Relaxed structures: MnWP2

In MnWP2, every W atom was replaced by Cr or Mo. Each began in the structure of MnWP2, and the atoms and the lattice relaxed within its symmetry.

MnWP2 (P63/mmc), spin-polarized, relaxed in AM05 (VASP):
{"group": "P6_3/mmc", "cell": {"a": 3.197, "c": 11.8}, "sites": [["Mn", "2a", 0, 0, 0], ["P", "4f", "1/3", "2/3", 0.1148], ["W", "2b", 0, 0, 0.25]]}

MnWP2 (P63/mmc), spin-polarized, relaxed in r2SCAN-L (VASP) (doubtful):
{"group": "P6_3/mmc", "cell": {"a": 3.254, "c": 12.058}, "sites": [["Mn", "2a", 0, 0, 0], ["P", "4f", "1/3", "2/3", 0.1173], ["W", "2b", 0, 0, 0.25]]}

MnWP2 (P63/mmc), spin-polarized, relaxed in HSE06 (our DFT code) (doubtful):
{"group": "P6_3/mmc", "cell": {"a": 3.366, "c": 12.946}, "sites": [["Mn", "2a", 0, 0, 0], ["P", "4f", "1/3", "2/3", 0.1341], ["W", "2b", 0, 0, 0.25]]}

MnCrP2 (P63/mmc), spin-polarized, relaxed in AM05 (VASP):
{"group": "P6_3/mmc", "cell": {"a": 3.092, "c": 11.415}, "sites": [["Cr", "2b", 0, 0, 0.25], ["Mn", "2a", 0, 0, 0], ["P", "4f", "1/3", "2/3", 0.1236]]}

MnCrP2 (P63/mmc), spin-polarized, relaxed in r2SCAN (our DFT code) (doubtful):
{"group": "P6_3/mmc", "cell": {"a": 3.166, "c": 11.634}, "sites": [["Cr", "2b", 0, 0, 0.25], ["Mn", "2a", 0, 0, 0], ["P", "4f", "1/3", "2/3", 0.1261]]}

MnCrP2 (P63/mmc), spin-polarized, relaxed in r2SCAN-L (VASP) (doubtful):
{"group": "P6_3/mmc", "cell": {"a": 3.177, "c": 11.559}, "sites": [["Cr", "2b", 0, 0, 0.25], ["Mn", "2a", 0, 0, 0], ["P", "4f", "1/3", "2/3", 0.125]]}

MnCrP2 (P63/mmc), spin-polarized, relaxed in HSE06 (our DFT code) (doubtful):
{"group": "P6_3/mmc", "cell": {"a": 3.51, "c": 11.961}, "sites": [["Cr", "2b", 0, 0, 0.25], ["Mn", "2a", 0, 0, 0], ["P", "4f", "1/3", "2/3", 0.1257]]}

MnMoP2 (P63/mmc), spin-polarized, relaxed in AM05 (VASP):
{"group": "P6_3/mmc", "cell": {"a": 3.193, "c": 11.752}, "sites": [["Mn", "2a", 0, 0, 0], ["Mo", "2b", 0, 0, 0.25], ["P", "4f", "1/3", "2/3", 0.1152]]}

MnMoP2 (P63/mmc), spin-polarized, relaxed in r2SCAN-L (VASP) (doubtful):
{"group": "P6_3/mmc", "cell": {"a": 3.26, "c": 12.004}, "sites": [["Mn", "2a", 0, 0, 0], ["Mo", "2b", 0, 0, 0.25], ["P", "4f", "1/3", "2/3", 0.1173]]}

MnMoP2 (P63/mmc), spin-polarized, relaxed in HSE06 (our DFT code) (doubtful):
{"group": "P6_3/mmc", "cell": {"a": 3.36, "c": 12.875}, "sites": [["Mn", "2a", 0, 0, 0], ["Mo", "2b", 0, 0, 0.25], ["P", "4f", "1/3", "2/3", 0.1341]]}

MnCrP2 (P63/mmc), held on the lattice of MnWP2, spin-polarized, relaxed in PBEsol (our DFT code):
{"group": "P6_3/mmc", "cell": {"a": 3.207, "c": 11.818}, "sites": [["Cr", "2b", 0, 0, 0.25], ["Mn", "2a", 0, 0, 0], ["P", "4f", "1/3", "2/3", 0.1249]]}

MnCrP2 (P63/mmc), held on the lattice of MnWP2, spin-polarized, relaxed in AM05 (VASP):
{"group": "P6_3/mmc", "cell": {"a": 3.197, "c": 11.8}, "sites": [["Cr", "2b", 0, 0, 0.25], ["Mn", "2a", 0, 0, 0], ["P", "4f", "1/3", "2/3", 0.1248]]}

MnCrP2 (P63/mmc), held on the lattice of MnWP2, spin-polarized, relaxed in r2SCAN (our DFT code) (doubtful):
{"group": "P6_3/mmc", "cell": {"a": 3.251, "c": 12.096}, "sites": [["Cr", "2b", 0, 0, 0.25], ["Mn", "2a", 0, 0, 0], ["P", "4f", "1/3", "2/3", 0.1296]]}

MnCrP2 (P63/mmc), held on the lattice of MnWP2, spin-polarized, relaxed in r2SCAN-L (VASP) (doubtful):
{"group": "P6_3/mmc", "cell": {"a": 3.254, "c": 12.058}, "sites": [["Cr", "2b", 0, 0, 0.25], ["Mn", "2a", 0, 0, 0], ["P", "4f", "1/3", "2/3", 0.1264]]}

MnCrP2 (P63/mmc), held on the lattice of MnWP2, spin-polarized, relaxed in HSE06 (our DFT code) (doubtful):
{"group": "P6_3/mmc", "cell": {"a": 3.366, "c": 12.946}, "sites": [["Cr", "2b", 0, 0, 0.25], ["Mn", "2a", 0, 0, 0], ["P", "4f", "1/3", "2/3", 0.1272]]}
